Crystal record: CoNi3Cu2Sn2 (Pm)

The starting structure is that of Cu3Sn (Pmmn), with 1/2 of the Cu replaced by Ni and 1/6 of the Cu replaced by Co in one ordered arrangement.

How was it computed?
Structure relaxed by PBEsol in the program VASP. Relaxed separately: the machine-learned potential MACE-MPA-0.

Computing times, on virtual CPUs of a shared server
Method | k-points | One run
PBEsol (VASP) | 8×9×7 | 3.3 min on 16 CPUs
MACE-MPA-0 | n/a | under 1 s on 1 CPU
One run is the wall time to compute the 8-atom cell from scratch, at fixed geometry with those k-points, plus any analysis of its bands, orbitals and charges, which differs between methods.

The density of states is a broadened average over interpolated bands, and can be 20% or more from the value at the Fermi level itself. The spins were started parallel, and another order may lie lower.

Where are the atoms?
The crystal is monoclinic (Pm). Its primitive cell in POSCAR format:
CoNi3Cu2Sn2
1.0
-0.0316 4.6074 0
0 0 4.2222
5.2478 0.0002 0
Co Ni Cu Sn
1 3 2 2
Direct
0.1646 0.5 0.2514
0.6878 0.5 0.0002
0.833 0 0.7498
0.3122 0 0.5034
0.8499 0 0.2475
0.1532 0.5 0.7493
0.6586 0.5 0.4968
0.3408 0 0.0016

What does the calculation predict?
Property | PBEsol | MACE-MPA-0
Formation energy (eV/atom) | −0.095 | −0.058
Spin moment per atom (μB) | 0.05 | n/a
Volume per atom (Å³) | 12.76 | 13.29
Bulk modulus (GPa) | n/a | 146
Density of states at E_F (states/eV per atom) | 0.71 | n/a

It has no band gap in PBEsol, and the states at the Fermi level are mainly Ni d and Co d.

What is known of its stability?
At 0 K, MACE-MPA-0 finds no imaginary vibration in a supercell of 64 atoms.